Relaxed structures: Bi2Os2O7

Biaxial strain was applied to Bi2Os2O7 in the (001) plane. Positive strain is tensile. Indices refer to the conventional cell of the ordered crystal (Fd-3m). The atoms and the rest of the lattice relaxed, so that the only stress is the imposed one.

Bi2Os2O7 (Fd-3m), relaxed in PBEsol (VASP):
{"group": "Fd-3m", "origin": 2, "cell": {"a": 10.339}, "sites": [["Bi", "16d", 0, 0, 0.5], ["O", "8b", 0.125, 0.125, 0.625], ["O", "48f", 0.0774, 0.375, 0.375], ["Os", "16c", 0, 0, 0]]}

Bi2Os2O7 (Fd-3m), -0.75% biaxial strain in the (001) plane, relaxed in r2SCAN (VASP):
{"group": "I4_1/amd", "origin": 2, "cell": {"a": 7.282, "c": 10.449}, "sites": [["Bi", "8d", 0, 0, 0.5], ["O", "4b", 0, 0.25, 0.375], ["O", "8e", 0, 0.25, 0.0787], ["O", "16g", 0.2033, 0.0467, 0.875], ["Os", "8c", 0, 0, 0]]}

Bi2Os2O7 (Fd-3m), -0.75% biaxial strain in the (001) plane, relaxed in PBEsol (VASP):
{"group": "I4_1/amd", "origin": 2, "cell": {"a": 7.256, "c": 10.415}, "sites": [["Bi", "8d", 0, 0, 0.5], ["O", "4b", 0, 0.25, 0.375], ["O", "8e", 0, 0.25, 0.0781], ["O", "16g", 0.2026, 0.0474, 0.875], ["Os", "8c", 0, 0, 0]]}

Bi2Os2O7 (Fd-3m), +0.75% biaxial strain in the (001) plane, relaxed in r2SCAN (VASP):
{"group": "I4_1/amd", "origin": 2, "cell": {"a": 7.392, "c": 10.303}, "sites": [["Bi", "8d", 0, 0, 0.5], ["O", "4b", 0, 0.25, 0.375], ["O", "8e", 0, 0.25, 0.0773], ["O", "16g", 0.2027, 0.0473, 0.875], ["Os", "8c", 0, 0, 0]]}

Bi2Os2O7 (Fd-3m), +0.75% biaxial strain in the (001) plane, relaxed in PBEsol (VASP):
{"group": "I4_1/amd", "origin": 2, "cell": {"a": 7.366, "c": 10.266}, "sites": [["Bi", "8d", 0, 0, 0.5], ["O", "4b", 0, 0.25, 0.375], ["O", "8e", 0, 0.25, 0.0766], ["O", "16g", 0.202, 0.048, 0.875], ["Os", "8c", 0, 0, 0]]}

Bi2Os2O7 (Fd-3m), +1.5% biaxial strain in the (001) plane, relaxed in r2SCAN (VASP) (doubtful):
{"group": "I4_1/amd", "origin": 2, "cell": {"a": 7.447, "c": 10.233}, "sites": [["Bi", "8d", 0, 0, 0.5], ["O", "4b", 0, 0.25, 0.375], ["O", "8e", 0, 0.25, 0.0767], ["O", "16g", 0.2022, 0.0478, 0.875], ["Os", "8c", 0, 0, 0]]}

Bi2Os2O7 (Fd-3m), +1.5% biaxial strain in the (001) plane, relaxed in PBEsol (VASP):
{"group": "I4_1/amd", "origin": 2, "cell": {"a": 7.421, "c": 10.194}, "sites": [["Bi", "8d", 0, 0, 0.5], ["O", "4b", 0, 0.25, 0.375], ["O", "8e", 0, 0.25, 0.0758], ["O", "16g", 0.2016, 0.0484, 0.875], ["Os", "8c", 0, 0, 0]]}

Bi2Os2O7 (Fd-3m), +1.5% biaxial strain in the (001) plane, other dimensions held, relaxed in r2SCAN (VASP):
{"group": "I4_1/amd", "origin": 2, "cell": {"a": 7.447, "c": 10.376}, "sites": [["Bi", "8d", 0, 0, 0.5], ["O", "4b", 0, 0.25, 0.375], ["O", "8e", 0, 0.25, 0.0763], ["O", "16g", 0.2014, 0.0486, 0.875], ["Os", "8c", 0, 0, 0]]}

Bi2Os2O7 (Fd-3m), +1.5% biaxial strain in the (001) plane, other dimensions held, relaxed in PBEsol (VASP):
{"group": "I4_1/amd", "origin": 2, "cell": {"a": 7.421, "c": 10.339}, "sites": [["Bi", "8d", 0, 0, 0.5], ["O", "4b", 0, 0.25, 0.375], ["O", "8e", 0, 0.25, 0.0755], ["O", "16g", 0.2007, 0.0493, 0.875], ["Os", "8c", 0, 0, 0]]}
